Ca2MgIn6 (P-3m1)

The starting structure is a calculated one from the Alexandria database (agm003507094).

How was it computed?
Our DFT code relaxed the cell in r2SCAN, with our DFT code's soft PAW datasets, plane waves to 500 eV, Gaussian smearing of 0.1 eV. A copy was also relaxed with PBEsol (our DFT code) and the machine-learned potential PET-OMat-S.

Computing times, on virtual CPUs of a shared AMD EPYC server
Method | k-points | One run
r2SCAN (our DFT code) | 6×6×5 | 62 s on 1 CPU
r2SCAN (VASP) | 6×6×5 | not given
PBEsol (our DFT code) | 6×6×5 | 37 s on 1 CPU
TM (VASP) | 6×6×5 | not given
r2SCAN+SOC (our DFT code) | 6×6×5 | 72 s on 2 CPUs
HSE06 (our DFT code) | 6×6×5 | 62 s on 6 CPUs
HSE12s (our DFT code) | 6×6×5 | 64 s on 6 CPUs
PET-OMat-S | n/a | under 1 s on 1 CPU
One run is the wall time to compute the 9-atom cell from scratch, at fixed geometry with those k-points, plus any analysis of its bands, orbitals and charges, which differs between methods.

The density of states is a broadened average over interpolated bands, and can be 20% or more from the value at the Fermi level itself.

Where are the atoms?
The crystal is trigonal (P-3m1). Its primitive cell in fractional coordinates:
a, b, c = 6.422, 6.422, 6.659 Å; α, β, γ = 90°, 90°, 120°
Mg 0 0 0
Ca 0.3333 0.6667 0.1288
Ca 0.6667 0.3333 0.8712
In 0.1752 0.8248 0.674
In 0.8248 0.1752 0.326
In 0.1752 0.3503 0.674
In 0.8248 0.6497 0.326
In 0.6497 0.8248 0.674
In 0.3503 0.1752 0.326

What does the calculation predict?
Property | Method and value
Formation energy (eV/atom) | r2SCAN gives −0.367, PBEsol gives −0.309, PET-OMat-S gives −0.282
Volume per atom (Å³) | r2SCAN gives 26.42, PBEsol gives 25.79, PET-OMat-S gives 27.34
Bulk modulus (GPa) | PBEsol gives 44, PET-OMat-S gives 36
Density of states at E_F (states/eV per atom) | r2SCAN gives 0.37, PBEsol gives 0.40
Highest phonon at Γ (cm⁻¹) | PBEsol gives 287, PET-OMat-S gives 259

It has no band gap in r2SCAN. It has none in HSE06 or HSE12s either. With 7×7×6 k-points in place of 6×6×5, r2SCAN gives a density of states at E_F of 0.33 states/eV per atom.

What is known of its stability?
At 0 K, PBEsol finds no imaginary vibration at the zone centre.